Relaxed structures: TaW6

Films of TaW6 were cut with (001) or (101) faces. Each has the bulk's composition, and bare surfaces. Indices refer to the conventional cell of the ordered crystal (I4/mmm). On the cubic axes of the simpler crystal in which Ta and W aren't told apart, (001) is of the type {100} and (101) is of the type {710}. The in-plane lattice was held at the bulk's, and all atoms relaxed.

TaW6 (I4/mmm), relaxed in r2SCAN:
{"group": "I4/mmm", "cell": {"a": 3.182, "c": 22.344}, "sites": [["Ta", "2b", 0, 0, 0.5], ["W", "4e", 0, 0, 0.0739], ["W", "4e", 0, 0, 0.2151], ["W", "4e", 0, 0, 0.3566]]}

TaW6 (I4/mmm), relaxed in r2SCAN+SOC:
{"group": "I4/mmm", "cell": {"a": 3.182, "c": 22.355}, "sites": [["Ta", "2b", 0, 0, 0.5], ["W", "4e", 0, 0, 0.0739], ["W", "4e", 0, 0, 0.215], ["W", "4e", 0, 0, 0.3565]]}

The (001) surface of TaW6 (I4/mmm), 11.1 Å film, relaxed in r2SCAN:
7
Lattice="3.1814 0 0 0 3.1814 0 0 0 22.5574" pbc="T T F"
W 1.591 1.591 6.645
W 0 0 8.046
W 1.591 1.591 9.657
Ta 0 0 11.279
W 1.591 1.591 12.901
W 0 0 14.511
W 1.591 1.591 15.913

The (001) surface of TaW6 (I4/mmm), 11.1 Å film, relaxed in PBEsol:
7
Lattice="3.1671 0 0 0 3.1671 0 0 0 22.5574" pbc="T T F"
W 1.584 1.584 6.659
W 0 0 8.063
W 1.584 1.584 9.664
Ta 0 0 11.279
W 1.584 1.584 12.893
W 0 0 14.494
W 1.584 1.584 15.898

The (001) surface of TaW6 (I4/mmm), 11.1 Å film, relaxed in r2SCAN+SOC:
7
Lattice="3.1815 0 0 0 3.1815 0 0 0 22.5574" pbc="T T F"
W 1.591 1.591 6.634
W 0 0 8.042
W 1.591 1.591 9.656
Ta 0 0 11.279
W 1.591 1.591 12.901
W 0 0 14.515
W 1.591 1.591 15.923

The (101) surface of TaW6 (I4/mmm), 9.4 Å film, relaxed in r2SCAN:
21
Lattice="11.3967 0.0018 0 -0.4445 3.1502 0 0 0 21.944" pbc="T T F"
W 1.73 0.244 6.65
W 4.579 0.646 7.122
W 7.82 1.103 7.557
Ta 11.026 1.556 7.744
W 2.693 1.987 8.33
W 5.806 2.426 8.662
W 8.919 2.865 9.095
W 1.144 0.161 9.657
W 4.246 0.599 10.153
W 7.38 1.041 10.524
Ta 10.507 1.483 10.972
W 2.237 1.922 11.42
W 5.371 2.364 11.791
W 8.473 2.802 12.287
W 0.698 0.099 12.849
W 3.811 0.538 13.282
W 6.924 0.977 13.614
Ta 9.988 1.409 14.2
W 1.797 1.86 14.387
W 5.038 2.317 14.822
W 7.887 2.719 15.294

The (101) surface of TaW6 (I4/mmm), 9.4 Å film, relaxed in PBEsol:
21
Lattice="11.3389 0.0009 0 -0.4425 3.136 0 0 0 21.944" pbc="T T F"
W 1.712 0.242 6.679
W 4.595 0.648 7.133
W 7.76 1.095 7.565
Ta 10.96 1.547 7.763
W 2.681 1.978 8.336
W 5.777 2.414 8.689
W 8.876 2.852 9.11
W 1.134 0.16 9.653
W 4.225 0.596 10.149
W 7.346 1.037 10.527
Ta 10.453 1.475 10.972
W 2.222 1.913 11.417
W 5.343 2.353 11.795
W 8.434 2.789 12.291
W 0.692 0.098 12.834
W 3.791 0.535 13.255
W 6.887 0.972 13.608
Ta 9.947 1.404 14.181
W 1.808 1.854 14.379
W 4.973 2.301 14.811
W 7.856 2.708 15.265

The (101) surface of TaW6 (I4/mmm), 9.4 Å film, relaxed in r2SCAN+SOC:
21
Lattice="11.4016 0.0024 0 -0.4446 3.1503 0 0 0 21.944" pbc="T T F"
W 1.817 0.256 6.628
W 4.504 0.636 7.072
W 7.821 1.104 7.548
Ta 11.032 1.557 7.756
W 2.695 1.987 8.371
W 5.807 2.426 8.65
W 8.933 2.867 9.096
W 1.146 0.162 9.655
W 4.255 0.6 10.145
W 7.385 1.042 10.499
Ta 10.511 1.483 10.972
W 2.236 1.922 11.445
W 5.366 2.364 11.799
W 8.475 2.803 12.289
W 0.688 0.097 12.848
W 3.814 0.538 13.294
W 6.927 0.977 13.573
Ta 9.991 1.41 14.188
W 1.8 1.861 14.396
W 5.117 2.329 14.872
W 7.804 2.708 15.316
